Computed properties of Au2CdSiSeTe3 (P1)

Au2CdSiSeTe3 was modelled from Ag2HgSiSeTe3 (Cm) by rearranging the Si and Ag atoms into a pattern of space group P1, then replacing Ag by Au, then replacing Hg by Cd.

GPAW relaxed the cell in PBEsol, with GPAW's PBE PAW data sets, plane waves to 550 eV, Gaussian smearing of 0.02 eV. That geometry also served for the hybrid HSE06 (VASP). A copy was also relaxed with the machine-learned potential PET-MAD-S 1.6.

Computing times, on virtual CPUs of a shared AMD EPYC server
Method | k-points | One run
PBEsol (GPAW) | 4×4×3 | 4.3 min on 8 CPUs
r2SCAN (VASP) | 4×4×3 | not given
TPSSh (VASP) | 2×2×2 | not given
HSE06 (VASP) | 3×3×2 | not given
PET-MAD-S 1.6 | n/a | under 1 s on 1 CPU
One run is the wall time to compute the 16-atom cell from scratch, at fixed geometry with those k-points, plus any analysis of its bands, orbitals and charges, which differs between methods. Semilocal runs correct the energies, forces and stresses of HSE06 (VASP) for a coarse k-mesh, and a single run's time leaves them out.

An atom moved by 1.4 Å as the cell relaxed, so its bonds may not be those that it was built with. Spin-orbit coupling is left out of the properties listed below, though the crystal holds Te. The HSE06 k-mesh is coarse, which can put its gap about 0.05 eV off.

The crystal is triclinic (P1). Its primitive cell in POSCAR format:
Au2CdSiSeTe3
1.0
0.0042 -4.7246 5.3518
0.1768 4.6653 5.3379
-9.2551 -0.151 -0.0511
Si Au Se Te Cd
2 4 2 6 2
Direct
0.2399 0.2806 0.2716
0.249 0.7605 0.4719
0.7037 0.8719 0.7616
0.7867 0.3506 0.0314
0.859 0.1484 0.595
0.1868 0.6777 0.9623
0.3871 0.4434 0.4533
0.9046 0.9425 0.9727
0.3823 0.3545 0.029
0.8926 0.8076 0.4676
0.8238 0.4566 0.7615
0.4027 0.9363 0.2764
0.3463 0.8504 0.729
0.8852 0.3225 0.3077
0.1298 0.192 0.8352
0.8987 0.6826 0.1668

Property | Method and value
Band gap (eV) | PBEsol gives 0.57, HSE06 gives 1.19
Formation energy (eV/atom) | PBEsol gives −0.059, PET-MAD-S 1.6 gives −0.151
Volume per atom (Å³) | PBEsol gives 29.02, PET-MAD-S 1.6 gives 30.66
Bulk modulus (GPa) | PET-MAD-S 1.6 gives 18

In PBEsol the gap is indirect; the valence edge is mainly Te p and Au d.

At 0 K, PET-MAD-S 1.6 finds no imaginary vibration in a supercell of 64 atoms.